Relaxed structures: YV2Ru3

Hydrostatic pressure was applied to YV2Ru3. The atoms and the lattice relaxed at each pressure.

YV2Ru3 (P4/mmm), at 3 GPa, relaxed in r2SCAN (VASP):
{"group": "P4/mmm", "cell": {"a": 3.005, "c": 10.132}, "sites": [["Ru", "1d", 0.5, 0.5, 0.5], ["Ru", "2h", 0.5, 0.5, 0.2167], ["V", "2g", 0, 0, 0.3465], ["Y", "1a", 0, 0, 0]]}

YV2Ru3 (P4/mmm), at 3 GPa, relaxed in PBEsol (VASP):
{"group": "P4/mmm", "cell": {"a": 2.982, "c": 10.024}, "sites": [["Ru", "1d", 0.5, 0.5, 0.5], ["Ru", "2h", 0.5, 0.5, 0.2143], ["V", "2g", 0, 0, 0.3463], ["Y", "1a", 0, 0, 0]]}

YV2Ru3 (P4/mmm), at 6 GPa, relaxed in r2SCAN (VASP):
{"group": "P4/mmm", "cell": {"a": 2.992, "c": 10.079}, "sites": [["Ru", "1d", 0.5, 0.5, 0.5], ["Ru", "2h", 0.5, 0.5, 0.2157], ["V", "2g", 0, 0, 0.3462], ["Y", "1a", 0, 0, 0]]}

YV2Ru3 (P4/mmm), at 6 GPa, relaxed in PBEsol (VASP):
{"group": "P4/mmm", "cell": {"a": 2.969, "c": 9.972}, "sites": [["Ru", "1d", 0.5, 0.5, 0.5], ["Ru", "2h", 0.5, 0.5, 0.2134], ["V", "2g", 0, 0, 0.3462], ["Y", "1a", 0, 0, 0]]}

YV2Ru3 (P4/mmm), at 9 GPa, relaxed in r2SCAN (VASP):
{"group": "P4/mmm", "cell": {"a": 2.979, "c": 10.029}, "sites": [["Ru", "1d", 0.5, 0.5, 0.5], ["Ru", "2h", 0.5, 0.5, 0.2148], ["V", "2g", 0, 0, 0.346], ["Y", "1a", 0, 0, 0]]}

YV2Ru3 (P4/mmm), at 9 GPa, relaxed in PBEsol (VASP):
{"group": "P4/mmm", "cell": {"a": 2.957, "c": 9.922}, "sites": [["Ru", "1d", 0.5, 0.5, 0.5], ["Ru", "2h", 0.5, 0.5, 0.2124], ["V", "2g", 0, 0, 0.346], ["Y", "1a", 0, 0, 0]]}

YV2Ru3 (P4/mmm), at 12 GPa, relaxed in r2SCAN (VASP):
{"group": "P4/mmm", "cell": {"a": 2.966, "c": 9.983}, "sites": [["Ru", "1d", 0.5, 0.5, 0.5], ["Ru", "2h", 0.5, 0.5, 0.214], ["V", "2g", 0, 0, 0.3459], ["Y", "1a", 0, 0, 0]]}

YV2Ru3 (P4/mmm), at 12 GPa, relaxed in PBEsol (VASP):
{"group": "P4/mmm", "cell": {"a": 2.945, "c": 9.874}, "sites": [["Ru", "1d", 0.5, 0.5, 0.5], ["Ru", "2h", 0.5, 0.5, 0.2115], ["V", "2g", 0, 0, 0.3459], ["Y", "1a", 0, 0, 0]]}
